CsLi3TaNb3S12 (R-3)

CsLi3TaNb3S12 was modelled from KLi3Ta4O12 (Im-3) by replacing K by Cs, then replacing O by S, then replacing 75% of the Ta by Nb in an ordered pattern.

We optimised the atoms and lattice with plane-wave HSE06 in VASP, keeping the symmetry. For comparison we relaxed it with r2SCAN (VASP) and the machine-learned potential MACE-MPA-0.

Computing times, on virtual CPUs of a shared Intel Xeon server
Method | k-points | One run
HSE06 (VASP) | 2×2×2 | 7.8 min on 16 CPUs
r2SCAN (VASP) | 3×3×3 | 5.8 min on 2 CPUs
TM (VASP) | 3×3×3 | 5.6 min on 2 CPUs
MACE-MPA-0 | n/a | under 1 s on 1 CPU
One run is the wall time to compute the 20-atom cell from scratch, at fixed geometry with those k-points, plus any analysis of its bands, orbitals and charges, which differs between methods. Semilocal runs correct the energies, forces and stresses of HSE06 (VASP) for a coarse k-mesh, and a single run's time leaves them out.

A machine-learned potential finds that this structure, once disturbed, distorts and gains at least 26 meV per atom. The formation energy's elemental references include the S8 molecule. The HSE06 k-mesh is coarse, which can put its gap about 0.05 eV off.

Trigonal, R-3 (No. 148, hexagonal axes), with a = 13.061 Å, c = 7.999 Å
Li 9e (0, 1/2, 0)
S 18f (0.1657, 0.0229, 0.332), 18f (0.2295, 0.2688, 0.079)
Cs 3a (0, 0, 0)
Nb 9d (0, 1/2, 1/2)
Ta 3b (0, 0, 1/2)

Li has 4 S at 2.48 to 2.49 Å; Ta has 6 S at 2.43 Å; Nb has 6 S at 2.43 to 2.44 Å.

Property | Method and value
Band gap (eV) | HSE06 gives 0.36, r2SCAN gives 0.17
Formation energy (eV/atom) | HSE06 gives −0.987, r2SCAN gives −1.116, MACE-MPA-0 gives −0.848
Volume per atom (Å³) | HSE06 gives 19.69, r2SCAN gives 20.02, MACE-MPA-0 gives 20.64
Bulk modulus (GPa) | MACE-MPA-0 gives 58

In HSE06 the valence edge is mainly S p; the conduction edge is mainly Nb d and Ta d. G0W0@r2SCAN in the program VASP has no result, as it needs a gap in the underlying bands, and they have none.

At 0 K, MACE-MPA-0 finds it unstable, with imaginary vibration at the zone centre (down to 132i cm⁻¹).